Relaxed structures: ScBi2FeO6

Shear strain was applied to ScBi2FeO6 between [11-20] and [0001]. The strain is the decrease of the right angle between them, in hundredths of a radian. Only the atoms relaxed in the strained cells.

ScBi2FeO6 (R3), +2.25% shear strain between [11-20] and [0001], spin-polarized, not the ground state, relaxed in PBEsol:
10
Lattice="2.7677 -4.6581 -1.6284 -0.0528 -4.6898 3.2567 -2.8732 -4.7216 -1.6284" pbc="T T T"
O -1.339 -6.395 -1.982
Bi 2.745 -4.682 -1.622
O 1.045 -8.677 -1.154
O -1.654 -8.68 -0.396
O 2.283 -6.327 -0.133
Sc -0.123 -10.143 0.002
Bi -0.096 -7.02 -0.013
Fe -0.048 -3.137 -0.003
O 0.341 -8.696 1.566
O -1.123 -6.38 2.107

ScBi2FeO6 (R3), +4.5% shear strain between [11-20] and [0001], spin-polarized, not the ground state, relaxed in PBEsol:
10
Lattice="2.7149 -4.6264 -1.6284 -0.1055 -4.6898 3.2567 -2.9259 -4.7533 -1.6284" pbc="T T T"
O -1.392 -6.42 -1.993
Bi 2.67 -4.652 -1.616
O 0.958 -8.669 -1.15
O -1.738 -8.675 -0.392
O 2.218 -6.286 -0.138
Sc -0.245 -10.143 0.004
Bi -0.192 -7.02 -0.026
Fe -0.098 -3.14 -0.005
O 0.242 -8.707 1.574
O -1.183 -6.392 2.114

ScBi2FeO6 (R3), +6.75% shear strain between [11-20] and [0001], spin-polarized, not the ground state, relaxed in PBEsol:
10
Lattice="2.6621 -4.5946 -1.6284 -0.1583 -4.6898 3.2567 -2.9787 -4.785 -1.6284" pbc="T T T"
O -1.445 -6.443 -2.006
Bi 2.596 -4.623 -1.612
O 0.872 -8.661 -1.144
O -1.823 -8.67 -0.391
O 2.156 -6.245 -0.143
Sc -0.366 -10.145 0.006
Bi -0.288 -7.02 -0.037
Fe -0.148 -3.146 -0.005
O 0.14 -8.717 1.581
O -1.242 -6.402 2.122
